Trigonal V4Ru11Ge5 from first principles

The starting structure is that of Mn4Co11Ge5 (R-3m), with Mn replaced by V, and Co replaced by Ru.

Method
VASP relaxed the atoms and the lattice in PBE, with PBE PAW potentials (V_pv, Ge_d, Ru_pv), a 520 eV cutoff, Gaussian smearing of 0.1 eV and 7×7×7 k-points along the computed cell's own vectors. The spins are collinear and spin–orbit coupling is left out, so no moment has an orbital part. An atom's moment is the part within a sphere round it, so the atoms' moments needn't add up to the cell's. In a test, such moments on V to Ni lay typically 0.2 to 0.4 μB from measured ordered moments. In a test, a search of spin orders like the one below ended with antiparallel spins for three in four known antiferromagnets, and with parallel ones for seven in eight ferromagnets.

Computing times, on virtual CPUs of a shared Intel Xeon server
Method | k-points | Work | Runs | Total CPU time
PBE (VASP) | 7×7×7 | 1 cell of 20 atoms, relaxed | 5 | 12 h
A total includes any relaxation, mostly from another method's geometry, and further runs for band edges, spin states, other properties or references, whose cells and meshes can differ.

A machine-learned potential finds that the relaxed structure, once disturbed, distorts and gains about 14 meV per atom or more. The PBE formation energy is against the pure elements, each relaxed by the same method, and has no fitted corrections. In a test on known compounds, such values lay typically 0.05 eV per atom from measured enthalpies, and over 0.18 in one case of ten. It doesn't show whether the crystal is stable against other compounds.

Results
Property | Method and value
Net spin moment of the 20-atom cell | PBE gives 1.64 μB
Formation energy | PBE gives −0.244 eV/atom
Volume | PBE gives 13.82 Å³ per atom

In PBE the state given has parallel spins, and no gap or one of under 0.1 eV. Its spins started with sizes of 2.5 μB on V. The crystal was first relaxed from a start with parallel spins, and one other pattern of signs was then tried at that geometry. The first state is the one given. The other had antiparallel spins that cancel, and lay 8 meV per atom of V above it. So small a difference leaves the true order open. The relaxation kept the symmetry of the atoms and their starting spins. Any distortions of under 0.02 Å were then averaged out.

Structure
The crystal is trigonal, R-3m (No. 166, hexagonal axes), with a = 4.254 Å, c = 52.883 Å. These and the sites are of the conventional cell, and the computed one has 20 atoms.

Element | Site | Position | Spin moment in PBE (μB)
V | 6c | 0, 0, 0.4013 | 0.22
V | 6c | 0, 0, 0.2000 | 0.86
Ge | 6c | 0, 0, 0.1008 | 0.00
Ge | 3b | 0, 0, 1/2 | 0.01
Ge | 6c | 0, 0, 0.3029 | 0.00
Ru | 6c | 0, 0, 0.2489 | −0.03
Ru | 6c | 0, 0, 0.4510 | −0.05
Ru | 6c | 0, 0, 0.1503 | −0.06
Ru | 6c | 0, 0, 0.3557 | −0.06
Ru | 6c | 0, 0, 0.0521 | 0.00
Ru | 3a | 0, 0, 0 | −0.32